Cd3MnS3Se (P4/mmm)

Cd3MnS3Se was built from Cd3ZnS3Se (P4/mmm; itself made from CdS by substitution) by replacing Zn by Hg, then replacing Hg by Mn.

How was it computed?
VASP relaxed the cell in r2SCAN, with PBE PAW potentials (S, Mn_pv, Se, Cd), a 500 eV cutoff, Gaussian smearing of 0.1 eV. That geometry also served for LDA+SOC (VASP). A copy was also relaxed with PBEsol (VASP).

Computing times, on virtual CPUs of a shared Intel Xeon server
Method | k-points | One run
r2SCAN (VASP) | 7×7×7 | 6.1 min on 2 CPUs
PBEsol (VASP) | 7×7×7 | 3 min on 2 CPUs
LDA+SOC (VASP) | 7×7×7 | 2.4 min on 6 CPUs
TM (VASP) | 7×7×7 | 4.3 min on 2 CPUs
HSE06 (VASP) | 6×6×6 | 28 min on 16 CPUs
One run is the wall time to compute the 8-atom cell from scratch, at fixed geometry with those k-points, plus any analysis of its bands, orbitals and charges, which differs between methods. HSE06 (VASP) takes its exact exchange from every second k-point along each axis.

A machine-learned potential finds that this structure, once disturbed, distorts and gains at least 6 meV per atom. The formation energy's elemental references include antiferromagnetic fcc Mn and the S8 molecule. Optical values are for the mean permittivity over polarisations, from direct transitions, broadened by 0.1 eV or more, and lack excitons, local fields and phonons. They have a k-mesh of their own (12×12×12), which can leave them a few per cent off. Free electrons have Gaussian fillings of 0.2 eV here, and an assumed damping of 0.1 eV. In tests on transparent crystals, the index at 589 nm was typically 11% too high in PBEsol and 6% too high in r2SCAN. In tests on known metals, the reflectance of orange or red light was typically 5 points off, but up to 30 in coloured ones such as copper and gold. Where d or f shells are partly filled, semilocal DFT can put their empty levels several eV too low, or make an insulator a metal, and the spectrum is then far off. Bulk Cd3MnS3Se was computed with parallel spins. At its relaxed geometry under PBEsol, one antiparallel start ends about 75 meV per magnetic atom lower, so the moment, gap and stability given are not the ground state's.

What does the calculation predict?
Property | r2SCAN | PBEsol | LDA+SOC
Formation energy (eV/atom) | −0.744 | −0.445 | n/a
Spin moment per atom (μB) | 0.62 | 0.61 | 0.61
Volume per atom (Å³) | 20.49 | 19.77 | n/a
Reflectance at 589 nm (%) | 26.4 | 32.3 | n/a

It has no band gap in r2SCAN, and the states at the Fermi level are mainly Mn d, S p and Se p. Local-orbital vdW-DF2 in the program SIESTA disagrees on the volume per atom, giving 22.63 Å³.

What is known of its stability?
At 0 K, the machine-learned potential PET-OMat-S finds it unstable, with imaginary vibration at the zone centre (down to 81i cm⁻¹).

Where are the atoms?
The crystal is tetragonal, P4/mmm (No. 123), with a = 5.478 Å, c = 5.463 Å. Its sites are S 2e (0, 1/2, 1/2), 1a (0, 0, 0); Mn 1d (1/2, 1/2, 1/2); Se 1c (1/2, 1/2, 0); Cd 2f (0, 1/2, 0), 1b (0, 0, 1/2).